CrMo2Rh9 (P-3m1)

This crystal was modelled from CrRh3 (Pm-3m) by replacing 66.7% of the Cr by Mo in an ordered pattern.

How was it computed?
The geometry is from r2SCAN (our DFT code, 500 eV cutoff) under symmetry constraints. Values from the hybrid HSEsol (our DFT code) and PBEsol (our DFT code) follow a separate relaxation.

Computing times, on virtual CPUs of a shared AMD EPYC server
Method | k-points | One run
r2SCAN (our DFT code) | 8×8×5 | 2.7 min on 1 CPU
PBEsol (our DFT code) | 8×8×5 | 86 s on 1 CPU
MVS (VASP) | 8×8×5 | not given
r2SCAN (our DFT code, second run) | 8×8×5 | 94 s on 1 CPU
HSEsol (our DFT code) | 8×8×5 | 1.9 min on 16 CPUs
PBEsol+DMFT (w2dynamics) | 8×8×6 | not given
One run is the wall time to compute the 12-atom cell from scratch, at fixed geometry with those k-points, plus any analysis of its bands, orbitals and charges, which differs between methods. DMFT's k-points and times are for primitive cells, which can have fewer atoms, and one run covers its bands and all the iterations of its loop.

r2SCAN tends to overstate a metal's moments. HSEsol tends to make a metal's bands too wide and its moments too large, so a GGA is often nearer to measurement. HSEsol is HSE06's screened hybrid on PBEsol in place of PBE. Bulk CrMo2Rh9 was computed with parallel spins. At its relaxed geometry under PBEsol, the lower of two antiparallel starts ends within 15 meV per magnetic atom, so the true order is left open. That test may not hold for r2SCAN, which finds much larger moments.

Where are the atoms?
The crystal is trigonal (P-3m1). Its primitive cell in extended XYZ format, in Å:
12
Lattice="3.8174 0 3.8174 0 3.8174 3.8174 -3.8198 -3.8198 3.8198" pbc="T T T"
Mo -0.009 -0.009 0.009
Mo 0.008 0.008 3.809
Cr -0.002 -0.002 7.636
Rh 0 1.895 1.922
Rh -0.001 1.922 5.713
Rh -0.002 -1.91 5.728
Rh 1.895 0 1.922
Rh 1.922 -0.001 5.713
Rh -1.91 -0.002 5.728
Rh -1.91 -1.91 3.819
Rh 1.895 1.895 3.817
Rh 1.922 1.922 7.636

What does the calculation predict?
Method | Formation energy (eV/atom) | Spin moment per atom (μB) | Volume per atom (Å³) | Bulk modulus (GPa)
r2SCAN | −0.206 | 0.22 | 13.92 | n/a
HSEsol | n/a | 0.23 | 13.43 | n/a
PBEsol | −0.185 | 0.18 | 13.63 | 288

It has no band gap in r2SCAN, and the states at the Fermi level are mainly Rh d. It has none in HSEsol either. Dynamical mean-field theory (PBEsol+DMFT in w2dynamics; U = 4.5 eV and J = 0.7 eV on Cr d; U = 3.2 eV and J = 0.53 eV on Mo d; U = 4.5 eV and J = 0.67 eV on Rh d) describes the paramagnet at 600 K. Such results depend on U and J. The paramagnet is a metal whose carriers scatter off the localised d electrons of Cr, so no mass enhancement is given. It has unscreened d moments of up to 3.0 μB.

What is known of its stability?
At 0 K, r2SCAN finds no imaginary vibration at the zone centre. Its r2SCAN energy of mixing from CrRh3 and MoRh3 in the Pm-3m structure is −25 meV/atom.